Relaxed structures: Sr2TeI2

In Sr2TeI2, a fraction x of the Te atoms was replaced by Se. Every composition used one cell of 15 atoms with 3 of these sites, and the atoms and the lattice relaxed.

Sr2TeI2 (C2/m), relaxed in HSE06+D3 (VASP):
{"group": "C2/m", "cell": {"a": 8.236, "b": 4.753, "c": 11.308, "beta": 104.09}, "sites": [["I", "4i", 0.2203, 0, 0.6613], ["Sr", "4i", 0.1081, 0.5, 0.8246], ["Te", "2a", 0, 0, 0]]}

Sr2TeI2 (started in C2/m), relaxed in rev-vdW-DF2 (VASP):
{"group": "R-3m", "cell": {"a": 4.72, "c": 32.411}, "sites": [["I", "6c", 0, 0, 0.2178], ["Sr", "6c", 0, 0, 0.3928], ["Te", "3a", 0, 0, 0]]}

Sr2TeI2 (started in C2/m), relaxed in r2SCAN+D3(BJ) (VASP):
{"group": "R-3m", "cell": {"a": 4.736, "c": 32.557}, "sites": [["I", "6c", 0, 0, 0.2185], ["Sr", "6c", 0, 0, 0.3926], ["Te", "3a", 0, 0, 0]]}

Sr6Te2SeI6 (C2/m), relaxed in rev-vdW-DF2 (VASP):
{"group": "C2/m", "cell": {"a": 8.084, "b": 14.002, "c": 11.092, "beta": 104.05}, "sites": [["I", "4i", 0.2237, 0, 0.6541], ["I", "8j", 0.2155, 0.3305, 0.6548], ["Se", "2a", 0, 0, 0], ["Sr", "4i", 0.1193, 0.5, 0.8263], ["Sr", "8j", 0.1035, 0.1612, 0.8263], ["Te", "4g", 0, 0.3333, 0]]}

Sr6Te2SeI6 (C2/m), relaxed in r2SCAN+D3(BJ) (VASP):
{"group": "C2/m", "cell": {"a": 8.108, "b": 14.043, "c": 11.142, "beta": 104.03}, "sites": [["I", "4i", 0.2241, 0, 0.6564], ["I", "8j", 0.2163, 0.3306, 0.657], ["Se", "2a", 0, 0, 0], ["Sr", "4i", 0.1196, 0.5, 0.827], ["Sr", "8j", 0.1037, 0.1613, 0.827], ["Te", "4g", 0, 0.3333, 0]]}

Sr6TeSe2I6 (C2/m), relaxed in rev-vdW-DF2 (VASP):
{"group": "C2/m", "cell": {"a": 7.985, "b": 13.83, "c": 11.056, "beta": 103.92}, "sites": [["I", "4i", 0.2127, 0.5, 0.6562], ["I", "8j", 0.2215, 0.1636, 0.6554], ["Se", "4g", 0, 0.1667, 0], ["Sr", "4i", 0.0996, 0, 0.8309], ["Sr", "8j", 0.1157, 0.3278, 0.8309], ["Te", "2b", 0, 0.5, 0]]}

Sr6TeSe2I6 (C2/m), relaxed in r2SCAN+D3(BJ) (VASP):
{"group": "C2/m", "cell": {"a": 8.005, "b": 13.865, "c": 11.103, "beta": 103.9}, "sites": [["I", "4i", 0.2137, 0.5, 0.6583], ["I", "8j", 0.2221, 0.1638, 0.6576], ["Se", "4g", 0, 0.1667, 0], ["Sr", "4i", 0.0998, 0, 0.8316], ["Sr", "8j", 0.1159, 0.3278, 0.8316], ["Te", "2b", 0, 0.5, 0]]}

Sr2SeI2 (C2/m), relaxed in HSE06+D3 (VASP):
{"group": "C2/m", "cell": {"a": 7.928, "b": 4.576, "c": 11.209, "beta": 103.67}, "sites": [["I", "4i", 0.2215, 0, 0.665], ["Se", "2a", 0, 0, 0], ["Sr", "4i", 0.1127, 0.5, 0.8385]]}

Sr2SeI2 (started in C2/m), relaxed in rev-vdW-DF2 (VASP):
{"group": "R-3m", "cell": {"a": 4.551, "c": 32.118}, "sites": [["I", "6c", 0, 0, 0.2189], ["Se", "3a", 0, 0, 0], ["Sr", "6c", 0, 0, 0.3882]]}

Sr2SeI2 (started in C2/m), relaxed in r2SCAN+D3(BJ) (VASP):
{"group": "R-3m", "cell": {"a": 4.561, "c": 32.246}, "sites": [["I", "6c", 0, 0, 0.2196], ["Se", "3a", 0, 0, 0], ["Sr", "6c", 0, 0, 0.388]]}
